Relaxed structures: LiAgO

The crystal structure of LiAgO was changed from R3m to I-4m2, F-43m or I4/mmm. The composition was held, and the atoms and the lattice relaxed within each structure's symmetry.

LiAgO (I4/mmm), started as I-4m2, relaxed in PBE:
{"group": "I4/mmm", "cell": {"a": 9.279, "c": 3.815}, "sites": [["Ag", "8h", 0.1613, 0.1613, 0.5], ["Li", "8i", 0, 0.3622, 0], ["O", "8j", 0, 0.3213, 0.5]]}
